Relaxed structures: Li6SbBi

In strained Li6SbBi, one Li atom in 24 (next to 1 Bi, 10 Li and 3 Sb) was replaced by Mg or Zn. All runs used one cell of 32 atoms, in which the atoms and the lattice normal to the strained plane relaxed.

Li6SbBi (R-3m), under -0.5% of biaxial strain in the (0001) plane ({111} on the underlying cubic axes), relaxed in vdW-DF (SIESTA):
{"group": "R-3m", "cell": {"a": 4.621, "c": 23.383}, "sites": [["Bi", "3a", 0, 0, 0], ["Li", "6c", 0, 0, 0.1267], ["Li", "6c", 0, 0, 0.2499], ["Li", "6c", 0, 0, 0.376], ["Sb", "3b", 0, 0, 0.5]]}

Mg substituting for Li (next to 1 Bi, 10 Li and 3 Sb) in Li6SbBi (R-3m), under -0.5% of biaxial strain in the (0001) plane ({111} on the underlying cubic axes), 1 in 24, spin-polarized, relaxed in PBEsol (VASP):
{"group": "R3m", "cell": {"a": 9.242, "c": 22.976}, "sites": [["Bi", "3a", 0, 0, 0.998], ["Bi", "9b", 0.1669, 0.3337, 0.3335], ["Li", "3a", 0, 0, 0.2567], ["Li", "3a", 0, 0, 0.3758], ["Li", "3a", 0, 0, 0.6233], ["Li", "3a", 0, 0, 0.7467], ["Li", "3a", 0, 0, 0.8725], ["Li", "9b", 0.0014, 0.5007, 0.8733], ["Li", "9b", 0.0045, 0.5023, 0.2512], ["Li", "9b", 0.1667, 0.3333, 0.9565], ["Li", "9b", 0.1676, 0.3353, 0.7107], ["Li", "9b", 0.1677, 0.3353, 0.4602], ["Li", "9b", 0.1754, 0.3508, 0.0809], ["Mg", "3a", 0, 0, 0.1258], ["Sb", "3a", 0, 0, 0.4994], ["Sb", "9b", 0.0035, 0.5017, 0.5009]]}

Mg substituting for Li (next to 1 Bi, 10 Li and 3 Sb) in Li6SbBi (R-3m), under -0.5% of biaxial strain in the (0001) plane ({111} on the underlying cubic axes), 1 in 24, spin-polarized, relaxed in vdW-DF (SIESTA):
{"group": "R3m", "cell": {"a": 9.242, "c": 23.671}, "sites": [["Bi", "3a", 0, 0, 0.9972], ["Bi", "9b", 0.1675, 0.335, 0.3339], ["Li", "3a", 0, 0, 0.2536], ["Li", "3a", 0, 0, 0.3735], ["Li", "3a", 0, 0, 0.6232], ["Li", "3a", 0, 0, 0.7462], ["Li", "3a", 0, 0, 0.8721], ["Li", "9b", 0.0018, 0.5009, 0.2514], ["Li", "9b", 0.1672, 0.3343, 0.2066], ["Li", "9b", 0.1675, 0.335, 0.9571], ["Li", "9b", 0.1677, 0.3355, 0.4609], ["Li", "9b", 0.1683, 0.3365, 0.7109], ["Li", "9b", 0.1759, 0.3518, 0.0813], ["Mg", "3a", 0, 0, 0.124], ["Sb", "3a", 0, 0, 0.4989], ["Sb", "9b", 0.0029, 0.5015, 0.5017]]}

Zn substituting for Li (next to 1 Bi, 10 Li and 3 Sb) in Li6SbBi (R-3m), under -0.5% of biaxial strain in the (0001) plane ({111} on the underlying cubic axes), 1 in 24, relaxed in PBEsol (VASP):
{"group": "R3m", "cell": {"a": 9.242, "c": 22.859}, "sites": [["Bi", "3a", 0, 0, 0.998], ["Bi", "9b", 0.167, 0.3339, 0.3337], ["Li", "3a", 0, 0, 0.2492], ["Li", "3a", 0, 0, 0.3765], ["Li", "3a", 0, 0, 0.6233], ["Li", "3a", 0, 0, 0.7459], ["Li", "3a", 0, 0, 0.8719], ["Li", "9b", 0.0003, 0.5001, 0.8739], ["Li", "9b", 0.0014, 0.5007, 0.7505], ["Li", "9b", 0.0049, 0.5025, 0.2512], ["Li", "9b", 0.1668, 0.3336, 0.4599], ["Li", "9b", 0.1677, 0.3353, 0.957], ["Li", "9b", 0.1678, 0.3356, 0.7101], ["Sb", "3a", 0, 0, 0.5001], ["Sb", "9b", 0.1674, 0.3347, 0.8336], ["Zn", "3a", 0, 0, 0.1254]]}

Zn substituting for Li (next to 1 Bi, 10 Li and 3 Sb) in Li6SbBi (R-3m), under -0.5% of biaxial strain in the (0001) plane ({111} on the underlying cubic axes), 1 in 24, relaxed in vdW-DF (SIESTA):
{"group": "R3m", "cell": {"a": 9.242, "c": 23.567}, "sites": [["Bi", "3a", 0, 0, 0.9945], ["Bi", "9b", 0.1674, 0.3348, 0.3344], ["Li", "3a", 0, 0, 0.2473], ["Li", "3a", 0, 0, 0.3754], ["Li", "3a", 0, 0, 0.6233], ["Li", "3a", 0, 0, 0.7459], ["Li", "3a", 0, 0, 0.8708], ["Li", "9b", 0.0003, 0.5002, 0.2511], ["Li", "9b", 0.1672, 0.3343, 0.2074], ["Li", "9b", 0.1672, 0.3345, 0.4605], ["Li", "9b", 0.1673, 0.3347, 0.0844], ["Li", "9b", 0.169, 0.338, 0.9576], ["Li", "9b", 0.169, 0.3381, 0.7102], ["Sb", "3a", 0, 0, 0.4998], ["Sb", "9b", 0.0019, 0.501, 0.5012], ["Zn", "3a", 0, 0, 0.1229]]}
